Nb8Co12GaSiGe2 (P3m1)

This crystal was built from Nb2Co3Si (P63/mmc) by making a 2 + 2 superlattice of Si and Ge (0001) planes, then replacing 50% of the Si by Ga in an ordered pattern.

How was it computed?
The geometry is from r2SCAN (VASP, 500 eV cutoff) under symmetry constraints. Values from PBEsol (VASP) follow a separate relaxation.

Computing times, on virtual CPUs of a shared Intel Xeon server
Method | k-points | One run
r2SCAN (VASP) | 8×8×2 | not given
r2SCAN (GPAW) | 8×8×2 | 57 min on 8 CPUs
PBEsol (VASP) | 8×8×2 | not given
One run is the wall time to compute the 24-atom cell from scratch, at fixed geometry with those k-points, plus any analysis of its bands, orbitals and charges, which differs between methods.

The properties listed below are for a state with no moment on Co. The density of states is a broadened average over interpolated bands, and can be 20% or more from the value at the Fermi level itself.

What does the calculation predict?
Formation energy (eV/atom): r2SCAN gives −0.251, PBEsol gives −0.404
Volume per atom (Å³): r2SCAN gives 12.84, PBEsol gives 12.67
Density of states within 0.4 eV of E_F (states/eV per atom): r2SCAN gives 1.10, PBEsol gives 1.17

It has no band gap in r2SCAN, and the states at the Fermi level are mainly Co d and Nb d.

What is known of its stability?
At 0 K, the machine-learned potential PET-OMat-S finds no imaginary vibration at the zone centre.

Where are the atoms?
The crystal is trigonal (P3m1). Its primitive cell in extended XYZ format, in Å:
24
Lattice="4.8478 0 0 -2.4239 4.1983 0 0 0 15.1464" pbc="T T T"
Ge 0 0 15.113
Ge 0 0 3.776
Ga 0 0 7.606
Si 0 0 11.371
Co 1.249 0.721 1.876
Co 1.244 0.718 9.532
Co 1.177 3.478 5.685
Co 1.178 3.479 13.202
Co 0 1.44 5.685
Co 0 1.439 13.202
Co 2.424 2.756 1.876
Co 2.424 2.761 9.532
Co 3.598 0.721 1.876
Co 3.603 0.718 9.532
Co -1.177 3.478 5.685
Co -1.178 3.479 13.202
Nb 0 2.799 0.482
Nb 0 2.799 8.018
Nb 2.424 1.399 7.12
Nb 2.424 1.399 14.67
Nb 2.424 1.399 4.254
Nb 2.424 1.399 11.824
Nb 0 2.799 3.325
Nb 0 2.799 10.887